Crystal record: HfTiTe4 (P2/m)

This crystal was modelled from ZrTiTe4 (P2/m) by replacing Zr by Hf.

We optimised the atoms and lattice with plane-wave r2SCAN+D3(BJ) in VASP, keeping the symmetry. We then ran the hybrid HSE06+D3(BJ) (VASP) and r2SCAN-L (VASP) on the result. For comparison we relaxed it with rev-vdW-DF2 (VASP).

Computing times, on virtual CPUs of a shared Intel Xeon server
Method | k-points | One run
r2SCAN+D3(BJ) (VASP) | 6×10×6 | not given
r2SCAN+D3(BJ) (GPAW) | 6×10×6 | 4 min on 8 CPUs
rev-vdW-DF2 (VASP) | 6×10×6 | not given
r2SCAN-L (VASP) | 6×10×6 | not given
HSE06+D3(BJ) (VASP) | 6×10×6 | not given
One run is the wall time to compute the 6-atom cell from scratch, at fixed geometry with those k-points, plus any analysis of its bands, orbitals and charges, which differs between methods. HSE06+D3(BJ) (VASP) takes its exact exchange from every second k-point along each axis.

HSE06+D3(BJ) tends to make a metal's bands too wide and its moments too large, so a GGA is often nearer to measurement. r2SCAN-L is an orbital-free form of r2SCAN, which takes the density's Laplacian in place of the kinetic energy density. The density of states is a broadened average over interpolated bands, and can be 20% or more from the value at the Fermi level itself. The k-mesh alone can make changes of about 3% in the density of states, so its trend here is hardly resolved.

{"space_group": "P2/m (No. 10)", "abc_angstrom": [6.626, 3.876, 6.725], "angles": [90, 90.06, 90], "sites": [["Ti", "1f", 0, 0.5, 0.5], ["Hf", "1a", 0, 0, 0], ["Te", "2m", 0.2554, 0, 0.3411], ["Te", "2n", 0.7372, 0.5, 0.174]]}

Formation energy (eV/atom): r2SCAN+D3(BJ) gives −0.897, rev-vdW-DF2 gives −0.760
Volume per atom (Å³): r2SCAN+D3(BJ) gives 28.78, rev-vdW-DF2 gives 28.14
Density of states within 0.4 eV of E_F (states/eV per atom): r2SCAN+D3(BJ) gives 0.38, HSE06+D3(BJ) gives 0.25, rev-vdW-DF2 gives 0.46, r2SCAN-L gives 0.43

It has no band gap in r2SCAN+D3(BJ), and the states at the Fermi level are mainly Ti d and Te p. It has none in HSE06+D3(BJ) either.